Relaxed structures: HgSe

Films of HgSe with (110) faces were cut to different thicknesses. Each has the bulk's composition, and bare surfaces. The in-plane lattice was held at the bulk's, and all atoms relaxed.

HgSe (F-43m), relaxed in PBE (VASP):
{"group": "F-43m", "cell": {"a": 6.271}, "sites": [["Hg", "4a", 0, 0, 0], ["Se", "4d", 0.25, 0.25, 0.75]]}

The (110) surface of HgSe (F-43m), 6.7 Å film, relaxed in PBE (VASP):
6
Lattice="6.271 0 0 0 4.4343 0 0 0 17.4343" pbc="T T F"
Se 1.587 0 6.34
Hg 2.877 2.217 6.959
Hg 0.286 0 8.717
Se 4.895 2.217 8.717
Hg 2.877 2.217 10.476
Se 1.587 0 11.094

The (110) surface of HgSe (F-43m), 11.1 Å film, relaxed in PBE (VASP):
10
Lattice="6.271 0 0 0 4.4343 0 0 0 21.8686" pbc="T T F"
Se 1.586 0 6.32
Hg 2.828 2.217 7.038
Hg 0.141 0 8.571
Se 4.827 2.217 8.769
Se 1.594 0 10.934
Hg 3.157 2.217 10.934
Se 4.827 2.217 13.1
Hg 0.141 0 13.298
Hg 2.828 2.217 14.831
Se 1.586 0 15.549

The (110) surface of HgSe (F-43m), 15.5 Å film, relaxed in PBE (VASP):
14
Lattice="6.271 0 0 0 4.4343 0 0 0 26.3029" pbc="T T F"
Se 1.598 0 6.307
Hg 2.825 2.217 7.064
Hg 0.077 0 8.496
Se 4.804 2.217 8.81
Se 1.584 0 10.878
Hg 3.13 2.217 11.03
Hg 0.102 0 13.151
Se 4.785 2.217 13.151
Hg 3.13 2.217 15.272
Se 1.584 0 15.425
Se 4.804 2.217 17.493
Hg 0.077 0 17.807
Hg 2.825 2.217 19.239
Se 1.598 0 19.996

The (110) surface of HgSe (F-43m), 20.0 Å film, relaxed in PBE (VASP):
18
Lattice="6.271 0 0 0 4.4343 0 0 0 30.7371" pbc="T T F"
Se 1.598 0 6.301
Hg 2.821 2.217 7.071
Hg 0.055 0 8.47
Se 4.794 2.217 8.824
Se 1.579 0 10.858
Hg 3.119 2.217 11.061
Hg 0.068 0 13.095
Se 4.762 2.217 13.182
Se 1.588 0 15.369
Hg 3.148 2.217 15.369
Hg 0.068 0 17.642
Se 4.762 2.217 17.556
Hg 3.119 2.217 19.676
Se 1.579 0 19.879
Se 4.794 2.217 21.914
Hg 0.055 0 22.267
Hg 2.821 2.217 23.666
Se 1.598 0 24.436
